Relaxed structures: TaRh3

Films of TaRh3 were cut with (0001) or (10-10) faces. Each has the bulk's composition, and bare surfaces. The in-plane lattice was held at the bulk's, and all atoms relaxed.

The (10-10) surface of TaRh3 (P63/mmc), 9.5 Å film, relaxed in r2SCAN:
16
Lattice="4.4086 0 0 0 5.4981 0 0 0 20.8963" pbc="T T F"
Rh 3.306 2.749 6.523
Ta 3.306 0 6.68
Rh 1.102 1.394 7.269
Rh 1.102 4.104 7.269
Rh 3.306 1.405 8.856
Rh 3.306 4.093 8.856
Ta 1.102 0 9.539
Rh 1.102 2.749 9.693
Rh 3.306 0 11.203
Ta 3.306 2.749 11.357
Rh 1.102 1.344 12.04
Rh 1.102 4.154 12.04
Rh 3.306 1.355 13.627
Rh 3.306 4.143 13.627
Ta 1.102 2.749 14.216
Rh 1.102 0 14.373

The (10-10) surface of TaRh3 (P63/mmc), 9.5 Å film, relaxed in PBEsol:
16
Lattice="4.391 0 0 0 5.4707 0 0 0 20.8963" pbc="T T F"
Rh 3.293 2.735 6.556
Ta 3.293 0 6.68
Rh 1.098 1.387 7.289
Rh 1.098 4.084 7.289
Rh 3.293 1.395 8.864
Rh 3.293 4.076 8.864
Ta 1.098 0 9.561
Rh 1.098 2.735 9.688
Rh 3.293 0 11.209
Ta 3.293 2.735 11.336
Rh 1.098 1.34 12.033
Rh 1.098 4.13 12.033
Rh 3.293 1.348 13.607
Rh 3.293 4.122 13.607
Ta 1.098 2.735 14.216
Rh 1.098 0 14.341
